Magnetic moments of Zr6Fe7In16 (I4/mmm)

The starting structure is that of Zr6Rh7Al16 (Fm-3m), with Rh replaced by Fe, and Al replaced by In.

Method
VASP relaxed the atoms and the lattice in PBE, with PBE PAW potentials (Fe_pv, Zr_sv, In_d), a 520 eV cutoff, Gaussian smearing of 0.1 eV and 4×4×4 k-points along the computed cell's own vectors. The spins are collinear and spin–orbit coupling is left out, so no moment has an orbital part. An atom's moment is the part within a sphere round it, so the atoms' moments needn't add up to the cell's. In a test, such moments on V to Ni lay typically 0.2 to 0.4 μB from measured ordered moments. In a test, a search of spin orders like the one below ended with antiparallel spins for three in four known antiferromagnets, and with parallel ones for seven in eight ferromagnets.

Computing times, on virtual CPUs of a shared Intel Xeon server
Method | k-points | Work | Runs | Total CPU time
PBE (VASP) | 4×4×4 | 1 cell of 29 atoms, relaxed | 9 | 23 h
A total includes any relaxation, mostly from another method's geometry, and further runs for band edges, spin states, other properties or references, whose cells and meshes can differ.

The PBE formation energy is against the pure elements, each relaxed by the same method, and has no fitted corrections. In a test on known compounds, such values lay typically 0.05 eV per atom from measured enthalpies, and over 0.18 in one case of ten.

Structure
The crystal is tetragonal (I4/mmm). Its 29-atom cell in extended XYZ format, in Å:
29
Lattice="0 6.6323 6.5613 6.6323 0 6.5613 6.6323 6.6323 0" pbc="T T T"
Fe 0 0 0
Fe 3.316 3.316 0
Fe 3.316 6.632 3.281
Fe 6.632 3.316 3.281
Fe 3.316 3.316 6.561
Fe 3.316 0 3.281
Fe 0 3.316 3.281
Zr 6.632 6.632 9.349
Zr 6.632 3.805 6.561
Zr 3.805 6.632 6.561
Zr 6.632 6.632 3.774
Zr 6.632 9.46 6.561
Zr 9.46 6.632 6.561
In 8.238 8.238 11.541
In 8.238 11.659 8.143
In 11.659 8.238 8.143
In 11.659 11.659 11.541
In 5.027 5.027 1.581
In 5.027 1.605 4.98
In 1.605 5.027 4.98
In 1.605 1.605 1.581
In 4.621 4.621 8.562
In 4.621 8.643 4.561
In 8.643 4.621 4.561
In 8.643 8.643 8.562
In 8.643 8.643 4.561
In 8.643 4.621 8.562
In 4.621 8.643 8.562
In 4.621 4.621 4.561

Spin moments in μB, in the same order of atoms:
PBE: −2.06 −2.29 2.22 2.22 −2.29 2.22 2.22 0.15 −0.01 −0.01 0.15 −0.01 −0.01 0.00 0.00 0.00 0.00 0.00 0.00 0.00 0.00 −0.01 −0.01 −0.01 −0.01 −0.01 −0.01 −0.01 −0.01

Results
Net spin moment of the 29-atom cell: PBE gives 2.63 μB
Formation energy: PBE gives 0.024 eV/atom
Volume: PBE gives 19.90 Å³ per atom

In PBE the state given has antiparallel spins that don't cancel, and no gap or one of under 0.1 eV. Its spins started with sizes of 3 μB on Fe. The crystal was first relaxed from a start with parallel spins, and two other patterns of signs were then tried at that geometry. The lower lay 95 meV per atom of Fe below the first state, so it was relaxed in its turn and is the one given. The first had parallel spins, with a net moment of 13.37 μB for this cell. An order that wasn't tried may lie lower. The relaxation kept the symmetry of the atoms and their starting spins. Any distortions of under 0.02 Å were then averaged out. The crystal started in the space group Fm-3m and ended in I4/mmm. That change may belong to this one state at 0 K, and need not be seen in a sample.

As the formation energy is positive, the crystal is unstable against its elements in this method.